Trigonal RbZnSeH from first principles

RbZnSeH was derived from NaZnSeH (R-3m) by replacing Na by Rb.

Method
HSE06: hybrid DFT (VASP), gave the structure
r2SCAN: meta-GGA DFT (VASP), relaxed for itself
PET-OMAD-S: machine-learned potential, relaxed for itself
mBJ: DFT with a model potential (VASP), at the HSE06 geometry

Computing times, on virtual CPUs of a shared Intel Xeon server
Method | k-points | One run
HSE06 (VASP) | 4×4×4 | 7 min on 16 CPUs
r2SCAN (VASP) | 7×7×7 | 6.4 min on 2 CPUs
mBJ (VASP) | 7×7×7 | 5.6 min on 1 CPU
M11-L (VASP) | 7×7×7 | 18 min on 6 CPUs
M06 (VASP) | 4×4×4 | 25 min on 16 CPUs
PET-OMAD-S | n/a | under 1 s on 1 CPU
One run is the wall time to compute the 8-atom cell from scratch, at fixed geometry with those k-points, plus any analysis of its bands, orbitals and charges, which differs between methods. Semilocal runs correct the energies, forces and stresses of HSE06 (VASP) for a coarse k-mesh, and a single run's time leaves them out.

The HSE06 k-mesh is coarse, which can put its gap about 0.05 eV off.

Structure
data_RbZnSeH
_symmetry_space_group_name_H-M 'R-3m'
_symmetry_Int_Tables_number 166
_cell_length_a 4.152
_cell_length_b 4.152
_cell_length_c 37.903
_cell_angle_alpha 90
_cell_angle_beta 90
_cell_angle_gamma 120
loop_
_atom_site_label
_atom_site_fract_x
_atom_site_fract_y
_atom_site_fract_z
H1 0 0 0.2023
Rb1 0 0 0
Rb2 0 0 0.5
Zn1 0 0 0.2452
Se1 0 0 0.3985

Zn has 1 H at 1.63 and 3 Se at 2.55 Å.

Properties
Property | Method and value
Band gap (eV) | HSE06 gives 2.93, r2SCAN gives 2.39, mBJ gives 3.57
Formation energy (eV/atom) | HSE06 gives −0.704, r2SCAN gives −0.743, PET-OMAD-S gives −0.616
Volume per atom (Å³) | HSE06 gives 23.58, r2SCAN gives 23.19, PET-OMAD-S gives 22.46
Bulk modulus (GPa) | PET-OMAD-S gives 32
Harmonic-mean electron mass (m_e) | r2SCAN gives 0.210
Harmonic-mean hole mass (m_e) | r2SCAN gives 0.80

In HSE06 the gap is direct; the valence edge is mainly Se p and H s; the conduction edge is mainly Zn s and Se s. Local-orbital LDA in the program SIESTA disagrees on the harmonic-mean hole mass, giving 0.50 m_e.

Stability
At 0 K, PET-OMAD-S finds no imaginary vibration in a supercell of 32 atoms.